Relaxed structures: NbCu2Al

In NbCu2Al, every Nb atom was replaced by Ti, Mo, Ta or W. Each began in the structure of NbCu2Al, and the atoms and the lattice relaxed within its symmetry.

NbCu2Al (P4/mmm), relaxed in PBEsol (our DFT code):
{"group": "P4/mmm", "cell": {"a": 2.828, "c": 6.814}, "sites": [["Al", "1a", 0, 0, 0], ["Cu", "2h", 0.5, 0.5, 0.2228], ["Nb", "1b", 0, 0, 0.5]]}

NbCu2Al (P4/mmm), relaxed in AM05 (VASP):
{"group": "P4/mmm", "cell": {"a": 2.835, "c": 6.81}, "sites": [["Al", "1a", 0, 0, 0], ["Cu", "2h", 0.5, 0.5, 0.2223], ["Nb", "1b", 0, 0, 0.5]]}

NbCu2Al (P4/mmm), relaxed in HSE06 (our DFT code):
{"group": "P4/mmm", "cell": {"a": 2.832, "c": 6.979}, "sites": [["Al", "1a", 0, 0, 0], ["Cu", "2h", 0.5, 0.5, 0.2242], ["Nb", "1b", 0, 0, 0.5]]}

MoCu2Al (P4/mmm), relaxed in r2SCAN (our DFT code):
{"group": "P4/mmm", "cell": {"a": 2.771, "c": 6.806}, "sites": [["Al", "1a", 0, 0, 0], ["Cu", "2h", 0.5, 0.5, 0.2275], ["Mo", "1b", 0, 0, 0.5]]}

MoCu2Al (P4/mmm), relaxed in PBEsol (our DFT code):
{"group": "P4/mmm", "cell": {"a": 2.758, "c": 6.805}, "sites": [["Al", "1a", 0, 0, 0], ["Cu", "2h", 0.5, 0.5, 0.2298], ["Mo", "1b", 0, 0, 0.5]]}

MoCu2Al (P4/mmm), relaxed in HSE06 (our DFT code):
{"group": "P4/mmm", "cell": {"a": 2.762, "c": 6.906}, "sites": [["Al", "1a", 0, 0, 0], ["Cu", "2h", 0.5, 0.5, 0.229], ["Mo", "1b", 0, 0, 0.5]]}

TaCu2Al (P4/mmm), relaxed in HSE06 (our DFT code):
{"group": "P4/mmm", "cell": {"a": 2.846, "c": 6.909}, "sites": [["Al", "1a", 0, 0, 0], ["Cu", "2h", 0.5, 0.5, 0.2256], ["Ta", "1b", 0, 0, 0.5]]}

WCu2Al (P4/mmm), relaxed in PBEsol (our DFT code):
{"group": "P4/mmm", "cell": {"a": 2.767, "c": 6.783}, "sites": [["Al", "1a", 0, 0, 0], ["Cu", "2h", 0.5, 0.5, 0.2296], ["W", "1b", 0, 0, 0.5]]}

WCu2Al (P4/mmm), relaxed in AM05 (VASP):
{"group": "P4/mmm", "cell": {"a": 2.757, "c": 6.8}, "sites": [["Al", "1a", 0, 0, 0], ["Cu", "2h", 0.5, 0.5, 0.2309], ["W", "1b", 0, 0, 0.5]]}

WCu2Al (P4/mmm), relaxed in HSE06 (our DFT code):
{"group": "P4/mmm", "cell": {"a": 2.777, "c": 6.847}, "sites": [["Al", "1a", 0, 0, 0], ["Cu", "2h", 0.5, 0.5, 0.2283], ["W", "1b", 0, 0, 0.5]]}
